Relaxed structures: PbTe

In PbTe, one Pb atom in 16 was replaced by Ti, V or Nb. All runs used one cell of 32 atoms, in which the atoms and the lattice relaxed.

PbTe (Fm-3m), relaxed in AM05 (VASP):
{"group": "Fm-3m", "cell": {"a": 6.463}, "sites": [["Pb", "4a", 0, 0, 0], ["Te", "4b", 0, 0, 0.5]]}

Ti substituting for Pb in PbTe (Fm-3m), 1 in 16, spin-polarized, relaxed in r2SCAN (our DFT code):
{"group": "Im-3m", "cell": {"a": 12.994}, "sites": [["Pb", "6b", 0, 0, 0.5], ["Pb", "24h", 0, 0.2489, 0.2489], ["Te", "8c", 0.25, 0.25, 0.25], ["Te", "12d", 0, 0.25, 0.5], ["Te", "12e", 0, 0, 0.2348], ["Ti", "2a", 0, 0, 0]]}

Ti substituting for Pb in PbTe (Fm-3m), 1 in 16, spin-polarized, relaxed in PBEsol (our DFT code):
{"group": "Im-3m", "cell": {"a": 12.803}, "sites": [["Pb", "6b", 0, 0, 0.5], ["Pb", "24h", 0, 0.2492, 0.2492], ["Te", "8c", 0.25, 0.25, 0.25], ["Te", "12d", 0, 0.25, 0.5], ["Te", "12e", 0, 0, 0.2282], ["Ti", "2a", 0, 0, 0]]}

Ti substituting for Pb in PbTe (Fm-3m), 1 in 16, spin-polarized, relaxed in r2SCAN+rVV10 (our DFT code):
{"group": "Im-3m", "cell": {"a": 12.904}, "sites": [["Pb", "6b", 0, 0, 0.5], ["Pb", "24h", 0, 0.249, 0.249], ["Te", "8c", 0.25, 0.25, 0.25], ["Te", "12d", 0, 0.25, 0.5], ["Te", "12e", 0, 0, 0.2348], ["Ti", "2a", 0, 0, 0]]}

V substituting for Pb in PbTe (Fm-3m), 1 in 16, spin-polarized, relaxed in r2SCAN (our DFT code):
{"group": "R3m", "cell": {"a": 18.37, "c": 11.286}, "sites": [["Pb", "9b", 0.0833, 0.1666, 0.6701], ["Pb", "9b", 0.1652, 0.0826, 0.3336], ["Pb", "9b", 0.1705, 0.341, 0.3487], ["Pb", "18c", 0.0015, 0.2494, 0.0064], ["Te", "3a", 0, 0, 0.4988], ["Te", "9b", 0, 0.5, 0.4987], ["Te", "9b", 0.0759, 0.1518, 0.1502], ["Te", "9b", 0.157, 0.0785, 0.8409], ["Te", "18c", 0.0002, 0.2501, 0.4988], ["V", "3a", 0, 0, 0.0036]]}

V substituting for Pb in PbTe (Fm-3m), 1 in 16, spin-polarized, relaxed in PBEsol (our DFT code):
{"group": "R3m", "cell": {"a": 18.113, "c": 11.097}, "sites": [["Pb", "9b", 0.0116, 0.5058, 0.9847], ["Pb", "9b", 0.0824, 0.1648, 0.669], ["Pb", "9b", 0.1671, 0.0835, 0.3327], ["Pb", "18c", 0.0852, 0.4172, 0.6626], ["Te", "3a", 0, 0, 0.5011], ["Te", "9b", 0.0768, 0.1536, 0.1556], ["Te", "9b", 0.147, 0.0735, 0.855], ["Te", "9b", 0.1667, 0.3334, 0.8346], ["Te", "18c", 0.0835, 0.4164, 0.1676], ["V", "3a", 0, 0, 0.0014]]}

V substituting for Pb in PbTe (Fm-3m), 1 in 16, spin-polarized, relaxed in r2SCAN+rVV10 (our DFT code):
{"group": "R3m", "cell": {"a": 18.246, "c": 11.184}, "sites": [["Pb", "9b", 0.0054, 0.5027, 0.9907], ["Pb", "9b", 0.0828, 0.1655, 0.6683], ["Pb", "9b", 0.1663, 0.0831, 0.3319], ["Pb", "18c", 0.0851, 0.4173, 0.6638], ["Te", "3a", 0, 0, 0.5009], ["Te", "9b", 0.0784, 0.1567, 0.158], ["Te", "9b", 0.1533, 0.0766, 0.8479], ["Te", "9b", 0.1667, 0.3334, 0.8343], ["Te", "18c", 0.0833, 0.4166, 0.1674], ["V", "3a", 0, 0, 0.9979]]}

Nb substituting for Pb in PbTe (Fm-3m), 1 in 16, spin-polarized, relaxed in r2SCAN (our DFT code):
{"group": "Im-3m", "cell": {"a": 12.996}, "sites": [["Nb", "2a", 0, 0, 0], ["Pb", "6b", 0, 0, 0.5], ["Pb", "24h", 0, 0.249, 0.249], ["Te", "8c", 0.25, 0.25, 0.25], ["Te", "12d", 0, 0.25, 0.5], ["Te", "12e", 0, 0, 0.2344]]}

Nb substituting for Pb in PbTe (Fm-3m), 1 in 16, spin-polarized, relaxed in PBEsol (our DFT code):
{"group": "Im-3m", "cell": {"a": 12.807}, "sites": [["Nb", "2a", 0, 0, 0], ["Pb", "6b", 0, 0, 0.5], ["Pb", "24h", 0, 0.2494, 0.2494], ["Te", "8c", 0.25, 0.25, 0.25], ["Te", "12d", 0, 0.25, 0.5], ["Te", "12e", 0, 0, 0.2281]]}

Nb substituting for Pb in PbTe (Fm-3m), 1 in 16, spin-polarized, relaxed in AM05 (VASP):
{"group": "Im-3m", "cell": {"a": 12.839}, "sites": [["Nb", "2a", 0, 0, 0], ["Pb", "6b", 0, 0, 0.5], ["Pb", "24h", 0, 0.2493, 0.2493], ["Te", "8c", 0.25, 0.25, 0.25], ["Te", "12d", 0, 0.25, 0.5], ["Te", "12e", 0, 0, 0.228]]}

Nb substituting for Pb in PbTe (Fm-3m), 1 in 16, spin-polarized, relaxed in r2SCAN+rVV10 (our DFT code):
{"group": "Im-3m", "cell": {"a": 12.909}, "sites": [["Nb", "2a", 0, 0, 0], ["Pb", "6b", 0, 0, 0.5], ["Pb", "24h", 0, 0.2491, 0.2491], ["Te", "8c", 0.25, 0.25, 0.25], ["Te", "12d", 0, 0.25, 0.5], ["Te", "12e", 0, 0, 0.2347]]}
